Relaxed structures: K2S

Hydrostatic pressure was applied to K2S. The atoms and the lattice relaxed at each pressure.

K2S (Fm-3m), relaxed in PBEsol+D3(BJ) (GPAW):
{"group": "Fm-3m", "cell": {"a": 7.194}, "sites": [["K", "8c", 0.25, 0.25, 0.25], ["S", "4a", 0, 0, 0]]}

K2S (Fm-3m), at 1.5 GPa, relaxed in PBEsol (Quantum ESPRESSO):
{"group": "Fm-3m", "cell": {"a": 7.158}, "sites": [["K", "8c", 0.25, 0.25, 0.25], ["S", "4a", 0, 0, 0]]}

K2S (Fm-3m), at 1.5 GPa, relaxed in PBEsol+D3(BJ) (GPAW):
{"group": "Fm-3m", "cell": {"a": 7.058}, "sites": [["K", "8c", 0.25, 0.25, 0.25], ["S", "4a", 0, 0, 0]]}

K2S (Fm-3m), at 3 GPa, relaxed in PBEsol (Quantum ESPRESSO):
{"group": "Fm-3m", "cell": {"a": 7.041}, "sites": [["K", "8c", 0.25, 0.25, 0.25], ["S", "4a", 0, 0, 0]]}

K2S (Fm-3m), at 3 GPa, relaxed in PBEsol+D3(BJ) (GPAW):
{"group": "Fm-3m", "cell": {"a": 6.95}, "sites": [["K", "8c", 0.25, 0.25, 0.25], ["S", "4a", 0, 0, 0]]}

K2S (Fm-3m), at 6 GPa, relaxed in PBEsol (Quantum ESPRESSO):
{"group": "Fm-3m", "cell": {"a": 6.862}, "sites": [["K", "8c", 0.25, 0.25, 0.25], ["S", "4a", 0, 0, 0]]}

K2S (Fm-3m), at 6 GPa, relaxed in PBEsol+D3(BJ) (GPAW):
{"group": "Fm-3m", "cell": {"a": 6.784}, "sites": [["K", "8c", 0.25, 0.25, 0.25], ["S", "4a", 0, 0, 0]]}
